Relaxed structures: VWCN

In VWCN, every N atom was replaced by O, P or S. Each began in the structure of VWCN, and the atoms and the lattice relaxed within its symmetry.

VWCN (R3m), relaxed in RPBE (VASP):
{"group": "R3m", "cell": {"a": 3.052, "c": 15.024}, "sites": [["C", "3a", 0, 0, 0.9941], ["N", "3a", 0, 0, 0.4961], ["V", "3a", 0, 0, 0.2658], ["W", "3a", 0, 0, 0.7439]]}

VWCN (R3m), relaxed in LAK (VASP):
{"group": "R3m", "cell": {"a": 3.047, "c": 14.9}, "sites": [["C", "3a", 0, 0, 0.0053], ["N", "3a", 0, 0, 0.5031], ["V", "3a", 0, 0, 0.7348], ["W", "3a", 0, 0, 0.2568]]}

VWCO (R3m), relaxed in r2SCAN (our DFT code) (doubtful):
{"group": "R3m", "cell": {"a": 3.088, "c": 14.938}, "sites": [["C", "3a", 0, 0, 0.9948], ["O", "3a", 0, 0, 0.4957], ["V", "3a", 0, 0, 0.2723], ["W", "3a", 0, 0, 0.7372]]}

VWCO (R3m), relaxed in PBEsol (our DFT code):
{"group": "R3m", "cell": {"a": 3.047, "c": 15.264}, "sites": [["C", "3a", 0, 0, 0.9946], ["O", "3a", 0, 0, 0.4932], ["V", "3a", 0, 0, 0.2736], ["W", "3a", 0, 0, 0.7387]]}

VWCO (R3m), relaxed in RPBE (VASP):
{"group": "R3m", "cell": {"a": 3.09, "c": 15.933}, "sites": [["C", "3a", 0, 0, 0.9957], ["O", "3a", 0, 0, 0.4885], ["V", "3a", 0, 0, 0.2772], ["W", "3a", 0, 0, 0.7386]]}

VWCO (R3m), relaxed in LAK (VASP):
{"group": "R3m", "cell": {"a": 3.127, "c": 14.938}, "sites": [["C", "3a", 0, 0, 0.0035], ["O", "3a", 0, 0, 0.5025], ["V", "3a", 0, 0, 0.729], ["W", "3a", 0, 0, 0.265]]}

VWCP (R3m), relaxed in r2SCAN (our DFT code):
{"group": "R3m", "cell": {"a": 3.102, "c": 17.398}, "sites": [["C", "3a", 0, 0, 0.9953], ["P", "3a", 0, 0, 0.4998], ["V", "3a", 0, 0, 0.2747], ["W", "3a", 0, 0, 0.7303]]}

VWCP (R3m), relaxed in PBEsol (our DFT code):
{"group": "R3m", "cell": {"a": 3.064, "c": 17.447}, "sites": [["C", "3a", 0, 0, 0.9953], ["P", "3a", 0, 0, 0.5011], ["V", "3a", 0, 0, 0.2738], ["W", "3a", 0, 0, 0.7298]]}

VWCP (R3m), relaxed in RPBE (VASP):
{"group": "R3m", "cell": {"a": 3.12, "c": 17.634}, "sites": [["C", "3a", 0, 0, 0.9956], ["P", "3a", 0, 0, 0.4998], ["V", "3a", 0, 0, 0.2744], ["W", "3a", 0, 0, 0.7302]]}

VWCP (R3m), relaxed in LAK (VASP):
{"group": "R3m", "cell": {"a": 3.126, "c": 17.427}, "sites": [["C", "3a", 0, 0, 0.9959], ["P", "3a", 0, 0, 0.4995], ["V", "3a", 0, 0, 0.2743], ["W", "3a", 0, 0, 0.7303]]}

VWCS (R3m), relaxed in PBEsol (our DFT code):
{"group": "R3m", "cell": {"a": 3.086, "c": 17.335}, "sites": [["C", "3a", 0, 0, 0.9952], ["S", "3a", 0, 0, 0.5016], ["V", "3a", 0, 0, 0.2749], ["W", "3a", 0, 0, 0.7284]]}

VWCS (R3m), relaxed in RPBE (VASP):
{"group": "R3m", "cell": {"a": 3.159, "c": 17.549}, "sites": [["C", "3a", 0, 0, 0.0046], ["S", "3a", 0, 0, 0.5017], ["V", "3a", 0, 0, 0.7224], ["W", "3a", 0, 0, 0.2713]]}

VWCS (R3m), relaxed in LAK (VASP):
{"group": "R3m", "cell": {"a": 3.256, "c": 16.744}, "sites": [["C", "3a", 0, 0, 0.998], ["S", "3a", 0, 0, 0.4994], ["V", "3a", 0, 0, 0.2781], ["W", "3a", 0, 0, 0.7245]]}

VWCS (R3m), relaxed in PBE (CP2K):
{"group": "R3m", "cell": {"a": 3.139, "c": 17.395}, "sites": [["C", "3a", 0, 0, 0.9957], ["S", "3a", 0, 0, 0.4991], ["V", "3a", 0, 0, 0.2766], ["W", "3a", 0, 0, 0.7286]]}
